Relaxed structures: BaCl2

Films of BaCl2 with (001) faces were cut to different thicknesses. Each has the bulk's composition, and bare surfaces. The in-plane lattice was held at the bulk's, and all atoms relaxed.

The (001) surface of BaCl2 (Pnma), 4.7 Å film, relaxed in r2SCAN (VASP):
6
Lattice="7.8901 0 0 0 4.744 0 0 0 16.1787" pbc="T T F"
Cl 0.53 3.558 6.539
Cl 4.781 1.186 6.753
Ba 1.951 1.186 7.847
Ba 5.939 3.558 8.331
Cl 3.109 3.558 9.426
Cl 7.36 1.186 9.64

The (001) surface of BaCl2 (Pnma), 9.4 Å film, relaxed in r2SCAN (VASP) (doubtful):
12
Lattice="7.8901 0 0 0 4.744 0 0 0 20.8583" pbc="T T F"
Cl 0.15 3.558 6.433
Cl 4.951 1.186 7.098
Ba 1.89 1.186 7.241
Cl 2.813 3.558 8.941
Ba 5.936 3.558 8.86
Cl 0.04 1.186 9.635
Cl 3.985 1.186 11.223
Cl 6.758 3.558 11.918
Ba 1.991 3.558 11.998
Ba 5.835 1.186 13.617
Cl 1.006 1.186 13.76
Cl 4.095 3.558 14.425

The (001) surface of BaCl2 (Pnma), 14.0 Å film, relaxed in r2SCAN (VASP):
18
Lattice="7.8901 0 0 0 4.744 0 0 0 25.5379" pbc="T T F"
Cl 0.215 3.558 6.434
Cl 5.074 1.186 7.123
Ba 1.985 1.186 7.17
Cl 2.93 3.558 8.811
Ba 6.02 3.558 8.917
Cl 0.219 1.186 9.663
Cl 4.106 1.186 11.176
Ba 2.009 3.558 11.769
Cl 6.761 3.558 11.982
Cl 1.129 1.186 13.556
Ba 5.882 1.186 13.769
Cl 3.785 3.558 14.361
Cl 7.671 3.558 15.875
Ba 1.87 1.186 16.621
Cl 4.96 1.186 16.726
Cl 2.816 3.558 18.415
Ba 5.905 3.558 18.368
Cl 7.676 1.186 19.104

The (001) surface of BaCl2 (Pnma), 18.7 Å film, relaxed in r2SCAN (VASP):
24
Lattice="7.8901 0 0 0 4.744 0 0 0 30.2174" pbc="T T F"
Cl 0.164 3.558 6.406
Ba 1.937 1.186 7.13
Cl 5.028 1.186 7.103
Cl 2.888 3.558 8.767
Ba 5.971 3.558 8.903
Cl 0.178 1.186 9.631
Cl 4.059 1.186 11.169
Ba 1.952 3.558 11.707
Cl 6.689 3.558 11.969
Cl 1.058 1.186 13.444
Ba 5.846 1.186 13.796
Cl 3.68 3.558 14.375
Cl 7.625 3.558 15.842
Ba 1.901 1.186 16.422
Cl 5.003 1.186 16.774
Cl 2.744 3.558 18.248
Ba 5.897 3.558 18.51
Cl 0.114 1.186 19.048
Cl 4.123 1.186 20.586
Ba 2.026 3.558 21.315
Cl 6.833 3.558 21.45
Cl 1.083 1.186 23.115
Ba 5.882 1.186 23.088
Cl 4.109 3.558 23.811
